Magnetic moments of K2LiCo3F12 (C2/m)

The starting structure is that of Cs2LiV3F12 (R-3m), with V replaced by Co, and Cs replaced by K.

Method
VASP relaxed the atoms and the lattice in PBE+U, with PBE PAW potentials (Li_sv, F, K_sv, Co), a 520 eV cutoff, Gaussian smearing of 0.05 eV, U = 3.32 eV on Co d and 4×4×4 k-points along the computed cell's own vectors. r2SCAN was run once at that geometry, with no U, from the same starting spins. The spins are collinear and spin–orbit coupling is left out, so no moment has an orbital part. An atom's moment is the part within a sphere round it, so the atoms' moments needn't add up to the cell's. In a test, such moments on V to Ni lay typically 0.2 to 0.4 μB from measured ordered moments. In a test, a search of spin orders like the one below ended with antiparallel spins for three in four known antiferromagnets, and with parallel ones for seven in eight ferromagnets.

Computing times, on virtual CPUs of a shared Intel Xeon server
Method | k-points | Work | Runs | Total CPU time
PBE+U (VASP) | 4×4×4 | 1 cell of 18 atoms, relaxed | 13 | 6.6 h
r2SCAN (VASP) | 4×4×4 | 1 cell of 18 atoms, fixed geometry | 1 | 3 h
A total includes any relaxation, mostly from another method's geometry, and further runs for band edges, spin states, other properties or references, whose cells and meshes can differ.

The relaxed crystal lies within 0.1 Å of the higher symmetry R-3m. In a test of crystals so near a higher symmetry, about one in twenty had stopped over 1 meV per atom short of its minimum. The PBE+U formation energy is against the pure elements, each relaxed by the same method but with no U on Co. It includes the fitted corrections of Wang et al. (2021) that the Materials Project uses: −0.462 eV for each F and −1.638 eV for each Co. In a test on known compounds, such values lay typically 0.05 eV per atom from measured enthalpies, and over 0.18 in one case of ten. It doesn't show whether the crystal is stable against other compounds.

Structure
The crystal is monoclinic (C2/m). Its 18-atom cell in POSCAR format:
K2LiCo3F12
1.0
3.6764 2.1215 5.6819
-3.687 2.1287 5.6861
0.0009 -4.2446 5.6819
Li F K Co
1 12 2 3
Direct
0 0 0
0.928 0.3199 0.32
0.3339 0.9256 0.9267
0.32 0.3199 0.928
0.9267 0.9256 0.3339
0.9261 0.3338 0.9261
0.3239 0.9201 0.3239
0.072 0.6801 0.68
0.6661 0.0744 0.0733
0.68 0.6801 0.072
0.0733 0.0744 0.6661
0.0739 0.6662 0.0739
0.6761 0.0799 0.6761
0.3701 0.3699 0.3701
0.6299 0.6301 0.6299
0.5 0 0
0 0 0.5
0 0.5 0

Spin moments in μB, in the same order of atoms:
PBE+U: 0.00 0.00 0.18 0.00 0.18 −0.17 0.14 0.00 0.18 0.00 0.18 −0.17 0.14 0.00 0.00 3.26 3.26 −3.24
r2SCAN: 0.00 0.00 0.19 0.00 0.19 −0.18 0.15 0.00 0.19 0.00 0.19 −0.18 0.15 0.00 0.00 3.22 3.22 −3.20

Results
Net spin moment of the 18-atom cell: PBE+U gives 4.00 μB, r2SCAN gives 4.00 μB
Formation energy: PBE+U gives −2.562 eV/atom
Volume: PBE+U gives 14.81 Å³ per atom

In PBE+U the state given has antiparallel spins that don't cancel, and a gap at the computed k-points. Its spins started with sizes of 4 μB on Co. The crystal was first relaxed from a start with parallel spins, and one other pattern of signs was then tried at that geometry. That lay 36 meV per atom of Co below the first state, so it was relaxed in its turn and is the one given. The first had parallel spins, with a net moment of 12.00 μB for this cell. An order that wasn't tried may lie lower. The same was done from low starting moments on Co, which ended 99 meV per atom higher, with no moment on Co. The relaxation kept the symmetry of the atoms and their starting spins. Any distortions of under 0.02 Å were then averaged out. The crystal started in the space group R-3m and ended in C2/m. That change may belong to this one state at 0 K, and need not be seen in a sample.